Sr3Zr2RuO9 (P4/mmm)

This crystal was modelled from Sr3Ti2RuO9 (P4/mmm; itself made from SrTiO3 by substitution) by replacing Ti by Zr.

How was it computed?
We optimised the atoms and lattice with plane-wave r2SCAN in our DFT code, keeping the symmetry. For comparison we relaxed it with PBEsol (our DFT code) and the machine-learned potential MACE-MPA-0.

Computing times, on virtual CPUs of a shared Intel Xeon (Granite Rapids) server
Method | k-points | One run
r2SCAN (our DFT code) | 8×8×3 | 2.8 min on 2 CPUs
r2SCAN (VASP) | 8×8×3 | not given
PBEsol (our DFT code) | 8×8×3 | 83 s on 2 CPUs
r2SCAN+rVV10 (VASP) | 8×8×3 | not given
HSE06 (VASP) | 4×4×2 | not given
MACE-MPA-0 | n/a | under 1 s on 1 CPU
One run is the wall time to compute the 15-atom cell from scratch, at fixed geometry with those k-points, plus any analysis of its bands, orbitals and charges, which differs between methods.

A machine-learned potential finds that this structure, once disturbed, distorts and gains at least 9 meV per atom. r2SCAN tends to overstate a metal's moments. The spins were started parallel, and another order may lie lower.

Where are the atoms?
The crystal is tetragonal (P4/mmm). Its primitive cell in extended XYZ format, in Å:
15
Lattice="-4.0849 0 0 0 -4.0849 0 0 0 12.2295" pbc="T T T"
O -2.042 0 2.074
O -2.042 -2.042 0
O 0 -2.042 2.074
O -2.042 0 6.115
O -2.042 -2.042 4.16
O 0 -2.042 6.115
O -2.042 0 10.156
O -2.042 -2.042 8.069
O 0 -2.042 10.156
Zr -2.042 -2.042 2.079
Zr -2.042 -2.042 10.151
Sr 0 0 0
Sr 0 0 4.195
Sr 0 0 8.034
Ru -2.042 -2.042 6.115

What does the calculation predict?
Formation energy (eV/atom): r2SCAN gives −3.027, PBEsol gives −2.818, MACE-MPA-0 gives −2.857
Spin moment per atom (μB): r2SCAN gives 0.14, PBEsol gives 0.12
Volume per atom (Å³): r2SCAN gives 13.60, PBEsol gives 13.39, MACE-MPA-0 gives 14.14
Bulk modulus (GPa): MACE-MPA-0 gives 154

It has no band gap in r2SCAN, and the states at the Fermi level are mainly Ru d and O p.

What is known of its stability?
At 0 K, MACE-MPA-0 finds it unstable, with imaginary vibration at the zone centre (down to 78i cm⁻¹).